Crystal record: Cr2Ir3Cu (P4/mmm)

Cr2Ir3Cu was derived from Cr2Rh3Cu (P4/mmm) by replacing Rh by Ir.

VASP relaxed the cell in PBEsol, with PBE PAW potentials (Cr_pv, Cu, Ir), a 500 eV cutoff, Gaussian smearing of 0.1 eV. A copy was also relaxed with the machine-learned potential SevenNet-0.

Computing times, on virtual CPUs of a shared Intel Xeon server
Method | k-points | One run
PBEsol (VASP) | 13×13×3 | not given
rMGGAC (VASP) | 13×13×3 | not given
SevenNet-0 | n/a | under 1 s on 1 CPU
PBEsol+DMFT (w2dynamics) | 18×18×4 | 7.3 min on 8 CPUs
One run is the wall time to compute the 6-atom cell from scratch, at fixed geometry with those k-points, plus any analysis of its bands, orbitals and charges, which differs between methods. DMFT's k-points and times are for primitive cells, which can have fewer atoms, and one run covers its bands and all the iterations of its loop.

The properties listed below are for a state with no moment on Cr. The density of states is a broadened average over interpolated bands, and can be 20% or more from the value at the Fermi level itself.

Property | Method and value
Formation energy (eV/atom) | PBEsol gives −0.110, SevenNet-0 gives −0.116
Volume per atom (Å³) | PBEsol gives 12.78, SevenNet-0 gives 13.40
Bulk modulus (GPa) | SevenNet-0 gives 233
Density of states at E_F (states/eV per atom) | PBEsol gives 0.91

It has no band gap in PBEsol, and the states at the Fermi level are mainly Cr d and Ir d. Dynamical mean-field theory (PBEsol+DMFT in w2dynamics; U = 4.5 eV and J = 0.7 eV on Cr d) describes the paramagnet at 600 K. Such results depend on U and J. The paramagnet is a Fermi liquid. It has a mass enhancement of 1.2 and no large unscreened d moment.

At 0 K, SevenNet-0 finds no imaginary vibration at the zone centre.

data_Cr2Ir3Cu
_symmetry_space_group_name_H-M 'P4/mmm'
_symmetry_Int_Tables_number 123
_cell_length_a 2.671
_cell_length_b 2.671
_cell_length_c 10.747
_cell_angle_alpha 90
_cell_angle_beta 90
_cell_angle_gamma 90
loop_
_atom_site_label
_atom_site_fract_x
_atom_site_fract_y
_atom_site_fract_z
Cr1 0 0 0.1697
Cu1 0 0 0.5
Ir1 0.5 0.5 0
Ir2 0.5 0.5 0.3266